Na4SiCS6 (C2)

Na4SiCS6 was built from Li4SiCS6 (C2; itself made from Li2CO3 by substitution) by replacing Li by Na.

We optimised the atoms and lattice with plane-wave PBEsol in GPAW, keeping the symmetry. We then ran the hybrid PBE0@PBE (GPAW) on the result. For comparison we relaxed it with the machine-learned potential PET-OMat-S+D3(BJ).

Computing times, on virtual CPUs of a shared server
Method | k-points | One run
PBEsol (GPAW) | 5×5×5 | 4.7 min on 2 CPUs
PBE0@PBE (GPAW) | 3×3×3 | 2 min on 4 CPUs
PET-OMat-S+D3(BJ) | n/a | under 1 s on 1 CPU
One run is the wall time to compute the 12-atom cell from scratch, at fixed geometry with those k-points, plus any analysis of its bands, orbitals and charges, which differs between methods.

An atom moved by 1.5 Å as the cell relaxed, so its bonds may not be those that it was built with. The cell's proportions changed by 42% as it relaxed. The PBE0@PBE k-mesh misses a band edge, which was reached by a step of 0.18 eV along the PBEsol bands. The formation energy's elemental references include diamond-cubic C and the S8 molecule.

Property | Method and value
Band gap (eV) | PBEsol gives 1.28, PBE0@PBE gives 3.15
Formation energy (eV/atom) | PBEsol gives −0.700, PET-OMat-S+D3(BJ) gives −0.811
Volume per atom (Å³) | PBEsol gives 21.50, PET-OMat-S+D3(BJ) gives 20.97
Harmonic-mean electron mass (m_e) | PBEsol gives 0.859

In PBEsol the gap is indirect; the valence edge is mainly S p; the conduction edge is mainly C p and S p.

At 0 K, PET-OMat-S+D3(BJ) finds it unstable, with imaginary vibration at the zone centre (down to 36i cm⁻¹).

data_Na4SiCS6
_symmetry_space_group_name_H-M 'C2'
_symmetry_Int_Tables_number 5
_cell_length_a 11.08
_cell_length_b 6.512
_cell_length_c 7.609
_cell_angle_alpha 90
_cell_angle_beta 110.01
_cell_angle_gamma 90
loop_
_atom_site_label
_atom_site_fract_x
_atom_site_fract_y
_atom_site_fract_z
Na1 0.1577 0.3365 0.3936
Na2 0.346 0.1698 0.1154
C1 0 0.9104 0.5
Si1 0 0.082 0
S1 0 0.3975 0
S2 0 0.6465 0.5
S3 0.1563 0.9308 0.1783
S4 0.123 0.0448 0.659